Computed properties of Ta2VMoP4 (Pm)

This crystal was modelled from Ta2WMoP4 (Pm; itself made from WP by substitution) by replacing W by V.

PBE: plane-wave DFT (VASP), gave the structure
PET-OMat-S: machine-learned potential, relaxed for itself

Computing times, on virtual CPUs of a shared server
Method | k-points | One run
PBE (VASP) | 6×11×6 | 74 s on 4 CPUs
r2SCAN (VASP) | 6×11×6 | 2.6 min on 4 CPUs
PET-OMat-S | n/a | under 1 s on 1 CPU
One run is the wall time to compute the 8-atom cell from scratch, at fixed geometry with those k-points, plus any analysis of its bands, orbitals and charges, which differs between methods.

The density of states is a broadened average over interpolated bands, and can be 20% or more from the value at the Fermi level itself. The formation energy's elemental references include orthorhombic P.

The crystal is monoclinic (Pm). Its primitive cell in extended XYZ format, in Å:
8
Lattice="5.8017 0 0.001 0 3.3115 0 0.001 0 6.3403" pbc="T T T"
P 1.715 1.656 3.636
P 4.022 0 2.771
P 4.734 1.656 5.88
P 1.137 0 0.43
Mo 2.868 1.656 1.206
Ta 5.754 1.656 1.95
Ta 2.953 0 5.123
V 0.029 0 4.369

At 0 K, PET-OMat-S finds no imaginary vibration in a supercell of 16 atoms.

Property | Method and value
Formation energy (eV/atom) | PBE gives −0.750, PET-OMat-S gives −0.734
Volume per atom (Å³) | PBE gives 15.23, PET-OMat-S gives 15.19
Bulk modulus (GPa) | PET-OMat-S gives 165
Density of states at E_F (states/eV per atom) | PBE gives 0.39

It has no band gap in PBE, and the states at the Fermi level are mainly V d, Ta d and Mo d.